Relaxed structures: PtSi

Films of PtSi with (001) faces were cut to different thicknesses. Each has the bulk's composition, and bare surfaces. The in-plane lattice was held at the bulk's, and all atoms relaxed.

The (001) surface of PtSi (Pnma), 5.9 Å film, relaxed in r2SCAN (VASP):
8
Lattice="5.6211 0 0 0 3.6136 0 0 0 17.9165" pbc="T T F"
Si 3.907 2.71 6.519
Pt 5.551 0.903 7.433
Pt 2.842 0.903 7.729
Si 1.204 2.71 8.304
Si 4.417 0.903 9.612
Pt 2.779 2.71 10.187
Pt 0.07 2.71 10.484
Si 1.715 0.903 11.397

The (001) surface of PtSi (Pnma), 8.9 Å film, relaxed in r2SCAN (VASP):
12
Lattice="5.6211 0 0 0 3.6136 0 0 0 20.873" pbc="T T F"
Si 4.568 2.71 6.445
Pt 2.85 0.903 7.345
Pt 5.583 0.903 7.708
Si 1.682 2.71 8.322
Si 3.92 0.903 9.479
Pt 0.062 2.71 10.114
Pt 2.873 2.71 10.759
Si 1.109 0.903 11.394
Si 4.493 2.71 12.551
Pt 2.772 0.903 13.165
Pt 0.039 0.903 13.528
Si 1.757 2.71 14.428

The (001) surface of PtSi (Pnma), 11.8 Å film, relaxed in r2SCAN (VASP):
16
Lattice="5.6211 0 0 0 3.6136 0 0 0 23.8295" pbc="T T F"
Si 4.537 2.71 6.456
Pt 2.811 0.903 7.313
Pt 5.554 0.903 7.73
Si 1.675 2.71 8.319
Si 3.855 0.903 9.453
Pt 0.031 2.71 10.112
Pt 2.848 2.71 10.753
Si 1.03 0.903 11.406
Si 4.591 2.71 12.423
Pt 2.773 0.903 13.076
Pt 5.59 0.903 13.718
Si 1.766 2.71 14.376
Si 3.946 0.903 15.51
Pt 0.068 2.71 16.099
Pt 2.81 2.71 16.517
Si 1.084 0.903 17.373
